Computed properties of Th3Pt4 (R-3)

The starting structure is a calculated one from the Open Quantum Materials Database.

How was it computed?
r2SCAN: meta-GGA DFT (our DFT code), gave the structure
PBEsol: plane-wave DFT (our DFT code), relaxed for itself
PET-OMat-S: machine-learned potential, relaxed for itself
mTASK: meta-GGA DFT (VASP), at the r2SCAN geometry

Computing times, on virtual CPUs of a shared AMD EPYC server
Method | k-points | One run
r2SCAN (our DFT code) | 6×6×6 | 58 s on 4 CPUs
r2SCAN (VASP) | 6×6×6 | not given
PBEsol (our DFT code) | 6×6×6 | 64 s on 2 CPUs
mTASK (VASP) | 6×6×6 | not given
SCAN (VASP) | 6×6×6 | not given
HSE06 (our DFT code) | 6×6×6 | 60 s on 16 CPUs
PET-OMat-S | n/a | under 1 s on 1 CPU
One run is the wall time to compute the 14-atom cell from scratch, at fixed geometry with those k-points, plus any analysis of its bands, orbitals and charges, which differs between methods.

mTASK is a more strongly nonlocal form of the meta-GGA TASK, made for the gaps of low-dimensional materials. The density of states is a broadened average over interpolated bands, and can be 20% or more from the value at the Fermi level itself. The k-mesh alone can make changes of about 3% in the density of states, so its trend here is hardly resolved.

Where are the atoms?
data_Th3Pt4
_symmetry_space_group_name_H-M 'R-3'
_symmetry_Int_Tables_number 148
_cell_length_a 13.804
_cell_length_b 13.804
_cell_length_c 5.784
_cell_angle_alpha 90
_cell_angle_beta 90
_cell_angle_gamma 120
loop_
_atom_site_label
_atom_site_fract_x
_atom_site_fract_y
_atom_site_fract_z
Pt1 0 0 0
Pt2 0 0 0.5
Pt3 0.2769 0.0565 0.2824
Th1 0.1696 0.2094 0.2387

What is known of its stability?
At 0 K, PBEsol finds no imaginary vibration at the zone centre.

What does the calculation predict?
Property | r2SCAN | PBEsol | PET-OMat-S | mTASK
Formation energy (eV/atom) | −1.315 | −1.173 | −1.220 | n/a
Bulk modulus (GPa) | n/a | 143 | 127 | n/a
Density of states within 0.4 eV of E_F (states/eV per atom) | 0.62 | 0.67 | n/a | 0.55
Shear modulus (GPa) | n/a | 29 | 25 | n/a